Relaxed structures: NaNO2

Biaxial strain was applied to NaNO2 in the (100) plane. Positive strain is tensile. The atoms and the rest of the lattice relaxed, so that the only stress is the imposed one.

NaNO2 (Imm2), -1.2% biaxial strain in the (100) plane, relaxed in PBEsol (VASP):
{"group": "Imm2", "cell": {"a": 3.593, "b": 5.353, "c": 5.453}, "sites": [["N", "2b", 0, 0.5, 0.5243], ["Na", "2b", 0, 0.5, 0.9847], ["O", "4d", 0, 0.3011, 0.3986]]}

NaNO2 (Imm2), -2.4% biaxial strain in the (100) plane, relaxed in PBEsol (VASP):
{"group": "Imm2", "cell": {"a": 3.642, "b": 5.288, "c": 5.387}, "sites": [["N", "2b", 0, 0.5, 0.5252], ["Na", "2b", 0, 0.5, 0.9848], ["O", "4d", 0, 0.2986, 0.3981]]}

NaNO2 (Imm2), -3.6% biaxial strain in the (100) plane, relaxed in PBEsol (VASP):
{"group": "Imm2", "cell": {"a": 3.695, "b": 5.223, "c": 5.321}, "sites": [["N", "2b", 0, 0.5, 0.526], ["Na", "2b", 0, 0.5, 0.9848], ["O", "4d", 0, 0.296, 0.3977]]}

NaNO2 (Imm2), -3.6% biaxial strain in the (100) plane, other dimensions held, relaxed in PBEsol (VASP):
{"group": "Imm2", "cell": {"a": 3.548, "b": 5.223, "c": 5.321}, "sites": [["N", "2b", 0, 0.5, 0.5259], ["Na", "2b", 0, 0.5, 0.9859], ["O", "4d", 0, 0.2964, 0.3972]]}
